Relaxed structures: WMoN2

In WMoN2, every Mo atom was replaced by Ti, V or Cr. Each began in the structure of WMoN2, and the atoms and the lattice relaxed within its symmetry.

WTiN2 (P3m1), relaxed in PBE (VASP):
{"group": "P3m1", "cell": {"a": 2.872, "c": 11.253}, "sites": [["N", "1b", "1/3", "2/3", 0.1327], ["N", "1b", "1/3", "2/3", 0.3756], ["N", "1c", "2/3", "1/3", 0.6227], ["N", "1c", "2/3", "1/3", 0.8706], ["Ti", "1a", 0, 0, 0.505], ["Ti", "1a", 0, 0, 0.7446], ["W", "1a", 0, 0, 0.2544], ["W", "1a", 0, 0, 0.9944]]}

WCrN2 (P3m1), relaxed in PBE (VASP) (doubtful):
{"group": "P3m1", "cell": {"a": 2.8, "c": 10.953}, "sites": [["Cr", "1a", 0, 0, 0.5109], ["Cr", "1a", 0, 0, 0.7392], ["N", "1b", "1/3", "2/3", 0.1331], ["N", "1b", "1/3", "2/3", 0.3858], ["N", "1c", "2/3", "1/3", 0.6227], ["N", "1c", "2/3", "1/3", 0.8573], ["W", "1a", 0, 0, 0.2607], ["W", "1a", 0, 0, 0.9902]]}

WTiN2 (P3m1), held on the lattice of WMoN2, relaxed in PBE (VASP):
{"group": "P3m1", "cell": {"a": 2.861, "c": 11.521}, "sites": [["N", "1b", "1/3", "2/3", 0.1345], ["N", "1b", "1/3", "2/3", 0.3737], ["N", "1c", "2/3", "1/3", 0.6228], ["N", "1c", "2/3", "1/3", 0.8715], ["Ti", "1a", 0, 0, 0.5052], ["Ti", "1a", 0, 0, 0.7442], ["W", "1a", 0, 0, 0.2543], ["W", "1a", 0, 0, 0.9938]]}
